Relaxed structures: IrAsTe

One point defect at a time was put into IrAsTe: As vacancy; Ir-on-As antisite; Ir-on-Te antisite. The perfect cell has 48 atoms. Its lattice was held, and the atoms relaxed.

A neutral As vacancy in IrAsTe (P213), 48-atom cell, relaxed in r2SCAN:
{"group": "R3", "cell": {"a": 17.547, "c": 10.745}, "sites": [["As", "9b", 0.0006, 0.5006, 0.6231], ["As", "9b", 0.0015, 0.1243, 0.1274], ["As", "9b", 0.0026, 0.6263, 0.1249], ["As", "9b", 0.0414, 0.2115, 0.458], ["As", "9b", 0.1672, 0.4581, 0.458], ["Ir", "3a", 0, 0, 0.0097], ["Ir", "9b", 0.0029, 0.7462, 0.995], ["Ir", "9b", 0.0035, 0.2458, 0.996], ["Ir", "9b", 0.0774, 0.17, 0.6616], ["Ir", "9b", 0.1666, 0.8333, 0.3432], ["Ir", "9b", 0.1706, 0.0795, 0.3307], ["Te", "3a", 0, 0, 0.4064], ["Te", "9b", 0.0421, 0.8361, 0.207], ["Te", "9b", 0.0422, 0.3345, 0.2064], ["Te", "9b", 0.1245, 0.1224, 0.8694], ["Te", "9b", 0.1655, 0.7068, 0.2077], ["Te", "9b", 0.1672, 0.3349, 0.7117]]}

A neutral As vacancy in IrAsTe (P213), 48-atom cell, relaxed in PBEsol:
{"group": "R3", "cell": {"a": 17.437, "c": 10.678}, "sites": [["As", "9b", 0.0006, 0.5006, 0.624], ["As", "9b", 0.0008, 0.124, 0.1272], ["As", "9b", 0.0022, 0.626, 0.1246], ["As", "9b", 0.0416, 0.2109, 0.4575], ["As", "9b", 0.1668, 0.458, 0.4578], ["Ir", "3a", 0, 0, 0.0102], ["Ir", "9b", 0, 0.5001, 0.0103], ["Ir", "9b", 0.003, 0.746, 0.9947], ["Ir", "9b", 0.0037, 0.2457, 0.9959], ["Ir", "9b", 0.0765, 0.1686, 0.6612], ["Ir", "9b", 0.1708, 0.0794, 0.3305], ["Te", "3a", 0, 0, 0.4077], ["Te", "9b", 0.0418, 0.8353, 0.2073], ["Te", "9b", 0.0419, 0.3338, 0.2068], ["Te", "9b", 0.1241, 0.1229, 0.8699], ["Te", "9b", 0.1665, 0.7073, 0.2083], ["Te", "9b", 0.167, 0.3345, 0.7104]]}

A neutral Ir-on-As antisite in IrAsTe (P213), 48-atom cell, relaxed in r2SCAN:
{"group": "R3", "cell": {"a": 17.547, "c": 10.745}, "sites": [["As", "9b", 0.0018, 0.626, 0.1258], ["As", "9b", 0.0018, 0.1254, 0.1271], ["As", "9b", 0.0412, 0.2105, 0.4583], ["As", "9b", 0.1666, 0.8332, 0.9551], ["As", "9b", 0.1679, 0.4586, 0.4591], ["Ir", "3a", 0, 0, 0.0116], ["Ir", "3a", 0, 0, 0.622], ["Ir", "9b", 0.004, 0.7467, 0.9959], ["Ir", "9b", 0.004, 0.2461, 0.9964], ["Ir", "9b", 0.0758, 0.1657, 0.6606], ["Ir", "9b", 0.1667, 0.8331, 0.3442], ["Ir", "9b", 0.1706, 0.0797, 0.3306], ["Te", "3a", 0, 0, 0.3895], ["Te", "9b", 0.0424, 0.3352, 0.2071], ["Te", "9b", 0.0426, 0.8356, 0.2073], ["Te", "9b", 0.1252, 0.1232, 0.8726], ["Te", "9b", 0.1647, 0.7072, 0.2072], ["Te", "9b", 0.1672, 0.3346, 0.7116]]}

A neutral Ir-on-As antisite in IrAsTe (P213), 48-atom cell, relaxed in PBEsol:
{"group": "R3", "cell": {"a": 17.437, "c": 10.678}, "sites": [["As", "9b", 0.0012, 0.1251, 0.127], ["As", "9b", 0.0012, 0.6257, 0.1255], ["As", "9b", 0.0415, 0.2103, 0.4577], ["As", "9b", 0.1666, 0.8332, 0.9558], ["As", "9b", 0.1673, 0.4583, 0.459], ["Ir", "3a", 0, 0, 0.0122], ["Ir", "3a", 0, 0, 0.6245], ["Ir", "9b", 0.0042, 0.246, 0.9962], ["Ir", "9b", 0.0042, 0.7466, 0.9956], ["Ir", "9b", 0.0754, 0.1655, 0.6603], ["Ir", "9b", 0.1667, 0.8331, 0.3445], ["Ir", "9b", 0.1707, 0.0796, 0.3305], ["Te", "3a", 0, 0, 0.3901], ["Te", "9b", 0.042, 0.3344, 0.2074], ["Te", "9b", 0.0422, 0.8348, 0.2076], ["Te", "9b", 0.1246, 0.1236, 0.8728], ["Te", "9b", 0.1656, 0.7075, 0.2076], ["Te", "9b", 0.1673, 0.3346, 0.7102]]}

A neutral Ir-on-Te antisite in IrAsTe (P213), 48-atom cell, spin-polarized, relaxed in r2SCAN:
{"group": "R3", "cell": {"a": 17.547, "c": 10.745}, "sites": [["As", "3a", 0, 0, 0.6048], ["As", "9b", 0.0019, 0.626, 0.1259], ["As", "9b", 0.0022, 0.1248, 0.1275], ["As", "9b", 0.0418, 0.2087, 0.4586], ["As", "9b", 0.1669, 0.8328, 0.9568], ["As", "9b", 0.1686, 0.4595, 0.4592], ["Ir", "3a", 0, 0, 0.0112], ["Ir", "3a", 0, 0, 0.3844], ["Ir", "9b", 0.0035, 0.2461, 0.9968], ["Ir", "9b", 0.0035, 0.7463, 0.9964], ["Ir", "9b", 0.0761, 0.1635, 0.6612], ["Ir", "9b", 0.1663, 0.0778, 0.3325], ["Ir", "9b", 0.1666, 0.8332, 0.3439], ["Te", "9b", 0.0428, 0.836, 0.2077], ["Te", "9b", 0.0431, 0.3363, 0.2069], ["Te", "9b", 0.1255, 0.1235, 0.8728], ["Te", "9b", 0.1645, 0.7072, 0.2074], ["Te", "9b", 0.1669, 0.3338, 0.7128]]}

A neutral Ir-on-Te antisite in IrAsTe (P213), 48-atom cell, spin-polarized, relaxed in PBEsol:
{"group": "R3", "cell": {"a": 17.437, "c": 10.678}, "sites": [["As", "3a", 0, 0, 0.6043], ["As", "9b", 0.0013, 0.6257, 0.1256], ["As", "9b", 0.0016, 0.1246, 0.1272], ["As", "9b", 0.0422, 0.2084, 0.4582], ["As", "9b", 0.1671, 0.8327, 0.958], ["As", "9b", 0.168, 0.4592, 0.4591], ["Ir", "3a", 0, 0, 0.0117], ["Ir", "3a", 0, 0, 0.3823], ["Ir", "9b", 0.0036, 0.246, 0.9967], ["Ir", "9b", 0.0037, 0.7461, 0.9962], ["Ir", "9b", 0.0757, 0.1631, 0.6611], ["Ir", "9b", 0.1664, 0.0777, 0.3325], ["Ir", "9b", 0.1667, 0.8332, 0.3444], ["Te", "9b", 0.0425, 0.8351, 0.208], ["Te", "9b", 0.0428, 0.3357, 0.2073], ["Te", "9b", 0.1251, 0.124, 0.8733], ["Te", "9b", 0.1652, 0.7076, 0.2079], ["Te", "9b", 0.1668, 0.3337, 0.7118]]}
